Relaxed structures: Zr4NiGa

Films of Zr4NiGa with (100) faces were cut to different thicknesses. Each has the bulk's composition, and bare surfaces. The in-plane lattice was held at the bulk's, and all atoms relaxed.

The (100) surface of Zr4NiGa (I422), 6.7 Å film, relaxed in r2SCAN:
12
Lattice="6.711 0 0 0 5.1432 0 0 0 18.4393" pbc="T T F"
Zr 5.531 1.395 6.765
Zr 1.18 3.748 6.765
Ga 3.355 0 7.45
Ni 3.355 2.572 7.484
Zr 1.088 1.241 8.63
Zr 5.623 3.902 8.63
Zr 4.443 1.331 9.809
Zr 2.267 3.813 9.809
Ni 0 0 10.956
Ga 0 2.572 10.989
Zr 2.175 1.176 11.675
Zr 4.536 3.967 11.675

The (100) surface of Zr4NiGa (I422), 6.7 Å film, relaxed in PBEsol:
12
Lattice="6.6599 0 0 0 5.0488 0 0 0 18.4393" pbc="T T F"
Zr 5.532 1.382 6.817
Zr 1.128 3.667 6.817
Ga 3.33 0 7.411
Ni 3.33 2.524 7.471
Zr 1.095 1.209 8.653
Zr 5.565 3.84 8.653
Zr 4.424 1.315 9.786
Zr 2.235 3.734 9.786
Ni 0 0 10.968
Ga 0 2.524 11.028
Zr 2.202 1.142 11.623
Zr 4.458 3.907 11.623

The (100) surface of Zr4NiGa (I422), 6.7 Å film, relaxed in r2SCAN+rVV10:
12
Lattice="6.6917 0 0 0 5.1227 0 0 0 18.4393" pbc="T T F"
Zr 5.516 1.39 6.757
Zr 1.176 3.732 6.757
Ga 3.346 0 7.456
Ni 3.346 2.561 7.49
Zr 1.083 1.236 8.629
Zr 5.609 3.886 8.629
Zr 4.428 1.325 9.81
Zr 2.263 3.798 9.81
Ni 0 0 10.95
Ga 0 2.561 10.984
Zr 2.17 1.171 11.682
Zr 4.521 3.952 11.682

The (100) surface of Zr4NiGa (I422), 10.0 Å film, relaxed in r2SCAN:
18
Lattice="6.711 0 0 0 5.1432 0 0 0 21.7754" pbc="T T F"
Zr 5.513 1.412 6.695
Zr 1.198 3.732 6.695
Ga 3.355 0 7.48
Ni 3.355 2.572 7.561
Zr 1.043 1.236 8.575
Zr 5.668 3.907 8.575
Zr 4.445 1.283 9.82
Zr 2.266 3.86 9.82
Ni 0 0 10.888
Ga 0 2.572 10.888
Zr 2.266 1.283 11.955
Zr 4.445 3.86 11.955
Zr 5.668 1.236 13.2
Zr 1.043 3.907 13.2
Ni 3.355 2.572 14.214
Ga 3.355 0 14.295
Zr 1.198 1.412 15.08
Zr 5.513 3.732 15.08

The (100) surface of Zr4NiGa (I422), 10.0 Å film, relaxed in PBEsol:
18
Lattice="6.6599 0 0 0 5.0488 0 0 0 21.7754" pbc="T T F"
Zr 5.512 1.4 6.748
Zr 1.148 3.649 6.748
Ga 3.33 0 7.462
Ni 3.33 2.524 7.574
Zr 1.047 1.2 8.612
Zr 5.612 3.848 8.612
Zr 4.397 1.261 9.826
Zr 2.263 3.788 9.826
Ni 0 0 10.888
Ga 0 2.524 10.888
Zr 2.263 1.261 11.949
Zr 4.397 3.788 11.949
Zr 5.612 1.2 13.163
Zr 1.047 3.848 13.163
Ni 3.33 2.524 14.202
Ga 3.33 0 14.313
Zr 1.148 1.4 15.027
Zr 5.512 3.649 15.027

The (100) surface of Zr4NiGa (I422), 10.0 Å film, relaxed in r2SCAN+rVV10:
18
Lattice="6.6917 0 0 0 5.1227 0 0 0 21.7754" pbc="T T F"
Zr 5.499 1.406 6.695
Zr 1.193 3.716 6.695
Ga 3.346 0 7.486
Ni 3.346 2.561 7.567
Zr 1.04 1.232 8.582
Zr 5.652 3.891 8.582
Zr 4.429 1.278 9.823
Zr 2.263 3.845 9.823
Ni 0 0 10.888
Ga 0 2.561 10.888
Zr 2.263 1.278 11.952
Zr 4.429 3.845 11.952
Zr 5.652 1.232 13.194
Zr 1.04 3.891 13.194
Ni 3.346 2.561 14.209
Ga 3.346 0 14.289
Zr 1.193 1.406 15.08
Zr 5.499 3.716 15.08

The (100) surface of Zr4NiGa (I422), 13.3 Å film, relaxed in r2SCAN:
24
Lattice="6.711 0 0 0 5.1432 0 0 0 25.1114" pbc="T T F"
Zr 5.517 1.407 6.697
Zr 1.194 3.736 6.697
Ga 3.355 0 7.47
Ni 3.355 2.572 7.534
Zr 1.04 1.239 8.577
Zr 5.671 3.904 8.577
Zr 4.442 1.297 9.795
Zr 2.268 3.846 9.795
Ni 0 0 10.947
Ga 0 2.572 10.888
Zr 2.276 1.259 11.908
Zr 4.435 3.884 11.908
Zr 5.632 1.313 13.203
Zr 1.079 3.831 13.203
Ga 3.355 0 14.224
Ni 3.355 2.572 14.165
Zr 1.087 1.274 15.317
Zr 5.624 3.869 15.317
Zr 4.395 1.332 16.535
Zr 2.316 3.811 16.535
Ni 0 0 17.577
Ga 0 2.572 17.642
Zr 2.161 1.165 18.414
Zr 4.55 3.978 18.414

The (100) surface of Zr4NiGa (I422), 13.3 Å film, relaxed in PBEsol:
24
Lattice="6.6599 0 0 0 5.0488 0 0 0 25.1114" pbc="T T F"
Zr 5.513 1.4 6.764
Zr 1.147 3.648 6.764
Ga 3.33 0 7.468
Ni 3.33 2.524 7.556
Zr 1.041 1.202 8.624
Zr 5.619 3.847 8.624
Zr 4.398 1.271 9.815
Zr 2.262 3.778 9.815
Ga 0 2.524 10.9
Ni 0 0 10.956
Zr 2.266 1.239 11.913
Zr 4.394 3.81 11.913
Zr 5.596 1.286 13.198
Zr 1.064 3.763 13.198
Ga 3.33 0 14.211
Ni 3.33 2.524 14.155
Zr 1.068 1.253 15.297
Zr 5.592 3.795 15.297
Zr 4.371 1.323 16.488
Zr 2.289 3.726 16.488
Ni 0 0 17.555
Ga 0 2.524 17.644
Zr 2.183 1.124 18.347
Zr 4.477 3.925 18.347

The (100) surface of Zr4NiGa (I422), 13.3 Å film, relaxed in r2SCAN+rVV10:
24
Lattice="6.6917 0 0 0 5.1227 0 0 0 25.1114" pbc="T T F"
Zr 5.503 1.401 6.7
Zr 1.188 3.721 6.7
Ga 3.346 0 7.48
Ni 3.346 2.561 7.546
Zr 1.037 1.235 8.586
Zr 5.655 3.888 8.586
Zr 4.428 1.291 9.803
Zr 2.264 3.832 9.803
Ni 0 0 10.946
Ga 0 2.561 10.89
Zr 2.271 1.256 11.912
Zr 4.42 3.867 11.912
Zr 5.617 1.306 13.199
Zr 1.075 3.817 13.199
Ga 3.346 0 14.221
Ni 3.346 2.561 14.166
Zr 1.082 1.27 15.308
Zr 5.61 3.852 15.308
Zr 4.383 1.326 16.526
Zr 2.309 3.797 16.526
Ni 0 0 17.566
Ga 0 2.561 17.631
Zr 2.157 1.16 18.411
Zr 4.534 3.963 18.411
